Computed properties of CuGaOTe (P3m1)

The starting structure is that of ZnO (P6_3mc), with Zn replaced by equal parts of Cu and Ga and half of the O replaced by Te in one ordered arrangement.

How was it computed?
PBEsol: plane-wave DFT (VASP), gave the structure
PBE+U: plane-wave DFT (GPAW; U = 5.0 eV on Cu 3d), relaxed for itself
MACE-MPA-0: machine-learned potential, relaxed for itself

Computing times, on virtual CPUs of a shared server
Method | k-points | One run
PBEsol (VASP) | 11×11×5 | not given
PBE+U (GPAW) | 11×11×5 | 79 s on 2 CPUs
SCAN (GPAW) | 11×11×5 | 2 min on 6 CPUs
MACE-MPA-0 | n/a | under 1 s on 1 CPU
One run is the wall time to compute the 4-atom cell from scratch, at fixed geometry with those k-points, plus any analysis of its bands, orbitals and charges, which differs between methods.

A machine-learned potential finds that this structure, once disturbed, distorts and gains at least 141 meV per atom. The density of states is a broadened average over interpolated bands, and can be 20% or more from the value at the Fermi level itself. The Fermi velocity is from interpolated bands, which at times puts it 10 to 20% too low. The k-mesh alone can make changes of about 3% in the density of states, so its trend here is hardly resolved.

Where are the atoms?
The crystal is trigonal (P3m1). Its primitive cell in fractional coordinates:
a, b, c = 3.56, 3.56, 6.61 Å; α, β, γ = 90°, 90°, 120°
O 0 0 0.8851
Cu 0 0 0.581
Ga 0.6667 0.3333 0.9347
Te 0.6667 0.3333 0.3599

What does the calculation predict?
Formation energy (eV/atom): PBEsol gives −0.442, MACE-MPA-0 gives −0.570
Volume per atom (Å³): PBEsol gives 18.14, PBE+U gives 19.11, MACE-MPA-0 gives 19.32
Density of states at E_F (states/eV per atom): PBEsol gives 0.49, PBE+U gives 0.44
Highest phonon at Γ (cm⁻¹): PBEsol gives 351, MACE-MPA-0 gives 340
Mean Fermi velocity (10⁵ m/s): PBEsol gives 4.4, PBE+U gives 4.6

It has no band gap in PBEsol.

What is known of its stability?
At 0 K, PBEsol finds it unstable, with imaginary vibration at the zone centre (down to 63i cm⁻¹).